Relaxed structures: CdPdO2

Films of CdPdO2 with (110) faces were cut to different thicknesses. Each has the bulk's composition, and bare surfaces. Indices refer to the conventional cell of the ordered crystal (Pmna). The in-plane lattice was held at the bulk's, and all atoms relaxed.

The (110) surface of CdPdO2 (Pmna), 3.5 Å film, relaxed in PBE (GPAW):
8
Lattice="7.1623 0 0 0 4.6391 0 0 0 15.0434" pbc="T T F"
O 0.492 1.405 6.46
O 3.893 3.361 6.752
Pd 2.182 2.371 6.871
Cd 5.742 2.141 6.995
Cd 0.712 4.461 8.049
Pd 4.273 0.051 8.173
O 2.562 1.041 8.291
O 5.963 3.725 8.583

The (110) surface of CdPdO2 (Pmna), 5.3 Å film, relaxed in PBE (GPAW):
12
Lattice="7.1623 0 0 0 4.6391 0 0 0 16.8007" pbc="T T F"
O 0.44 1.344 6.576
Cd 5.699 2.175 6.78
Pd 2.169 2.406 6.787
O 3.916 3.386 6.809
O 2.627 1.093 8.204
Cd 0.722 0 8.4
Pd 4.303 0 8.4
O 5.98 3.547 8.596
O 4.69 1.253 9.991
Pd 6.437 2.234 10.013
Cd 2.907 2.465 10.021
O 1.004 3.295 10.225

The (110) surface of CdPdO2 (Pmna), 7.0 Å film, relaxed in PBE (GPAW):
16
Lattice="7.1623 0 0 0 4.6391 0 0 0 18.558" pbc="T T F"
O 0.47 1.372 6.558
Pd 2.197 2.41 6.838
O 3.917 3.415 6.795
Cd 5.686 2.135 6.854
Cd 0.778 4.499 8.171
Pd 4.346 0.038 8.332
O 2.623 1.133 8.302
O 6.002 3.554 8.61
O 4.755 1.235 9.948
Pd 6.411 2.358 10.226
O 0.973 3.453 10.256
Cd 2.817 2.179 10.387
Pd 1.399 0.091 11.72
Cd 5.071 4.454 11.704
O 6.841 1.095 11.763
O 3.126 3.691 12
